Relaxed structures: Zn3GeO4

One point defect at a time was put into Zn3GeO4: Zn vacancy (site 1 of 3); Zn vacancy (site 3 of 3); Li interstitial. The perfect cell has 32 atoms. Its lattice was held, and the atoms relaxed.

Zn3GeO4 (R3m), relaxed in rev-vdW-DF2 (VASP):
{"group": "R3m", "cell": {"a": 3.33, "c": 31.117}, "sites": [["Ge", "3a", 0, 0, 0.2441], ["O", "3a", 0, 0, 0.3094], ["O", "3a", 0, 0, 0.4764], ["O", "3a", 0, 0, 0.7262], ["O", "3a", 0, 0, 0.9218], ["Zn", "3a", 0, 0, 0.1641], ["Zn", "3a", 0, 0, 0.4125], ["Zn", "3a", 0, 0, 0.6624]]}

A neutral Zn vacancy (site 1 of 3) in Zn3GeO4 (R3m), 32-atom cell, relaxed in rev-vdW-DF2 (VASP) (doubtful: the cells may differ in a second way, such as a distortion that only some of them made, so their differences needn't come from the stated change):
{"group": "R3", "cell": {"a": 6.661, "c": 31.117}, "sites": [["Ge", "3a", 0, 0, 0.034], ["Ge", "9b", 0.1717, 0.3436, 0.3473], ["O", "3a", 0, 0, 0.0924], ["O", "3a", 0, 0, 0.2463], ["O", "3a", 0, 0, 0.4971], ["O", "3a", 0, 0, 0.6721], ["O", "9b", 0.0025, 0.5011, 0.0783], ["O", "9b", 0.0056, 0.5028, 0.4987], ["O", "9b", 0.0119, 0.5063, 0.25], ["O", "9b", 0.19, 0.8095, 0.6873], ["Zn", "3a", 0, 0, 0.1819], ["Zn", "3a", 0, 0, 0.4352], ["Zn", "9b", 0.0208, 0.5105, 0.4366], ["Zn", "9b", 0.1669, 0.3346, 0.2618], ["Zn", "9b", 0.1677, 0.8321, 0.5218]]}

A neutral Zn vacancy (site 3 of 3) in Zn3GeO4 (R3m), 32-atom cell, relaxed in rev-vdW-DF2 (VASP) (doubtful: the cells may differ in a second way, such as a distortion that only some of them made, so their differences needn't come from the stated change):
31
Lattice="5.6969 -3.3305 0.9068 5.6969 3.3305 0.9068 2.1675 0 10.8479" pbc="T T T"
Zn 3.658 1.792 0.596
O 7.381 -1.422 1.475
O 7.41 1.921 1.459
O 10.194 0.203 1.889
O 1.804 0.146 3.258
O 4.842 1.797 3.439
Zn 6.803 1.817 3.424
Zn 6.775 -1.526 3.461
O 4.832 -1.561 3.64
Zn 9.659 0.15 3.931
O 7.632 0.139 4.213
Zn 1.319 -0.089 5.07
Zn 4.281 1.345 5.172
Zn 4.365 -1.667 5.463
O 3.173 -0.102 6.023
Zn 7.053 -0.042 6.078
O 5.887 1.624 6.482
O 5.999 -1.793 6.674
O 9.143 -0.164 6.8
Ge 2.782 -0.233 7.923
O 7.01 0.166 8.252
O 4.615 -0.15 8.425
Ge 5.679 1.49 8.434
Ge 8.688 -0.251 8.526
Ge 5.68 -1.698 8.599
O 8.543 -1.772 9.346
O 9.572 0.735 9.649
Zn 2.931 0.245 10.937
Zn 5.876 -1.411 11.288
O 6.85 0.221 11.265
Zn 8.759 0.258 11.57

A neutral Li interstitial in Zn3GeO4 (R3m), 32-atom cell, relaxed in rev-vdW-DF2 (VASP) (doubtful: the cells may differ in a second way, such as a distortion that only some of them made, so their differences needn't come from the stated change):
33
Lattice="5.6969 -3.3305 0.9068 5.6969 3.3305 0.9068 2.1675 0 10.8479" pbc="T T T"
Zn 3.267 -1.564 0.621
O 4.234 0.171 0.963
O 6.963 1.673 1.452
O 7.011 -1.616 1.567
O 9.897 0.035 1.941
Zn 3.98 0.109 2.914
O 2.014 -0.06 3.045
Zn 6.694 1.657 3.434
Zn 6.68 -1.653 3.633
O 4.641 -1.606 3.603
O 4.723 1.743 3.761
Zn 9.511 0.034 3.908
O 7.566 0.094 4.24
Zn 1.912 -0.063 4.981
Zn 4.372 -1.662 5.563
Zn 4.441 1.695 5.68
O 6.337 -1.848 5.766
Zn 7.159 -0.105 6.203
O 3.493 0.013 6.192
O 6.192 1.924 6.636
O 9.024 -0.03 7.089
Li 11.434 0.394 7.993
O 6.354 -0.13 8.12
Ge 2.973 0.061 8.091
O 7.009 -2.681 8.423
Ge 5.958 1.622 8.562
O 10.201 1.319 8.938
O 7.793 1.713 8.939
Ge 8.782 0.117 9.014
Ge 5.841 -1.512 9.176
Zn 2.663 0.067 10.778
Zn 5.424 1.777 11.152
Zn 8.355 -0.025 11.597
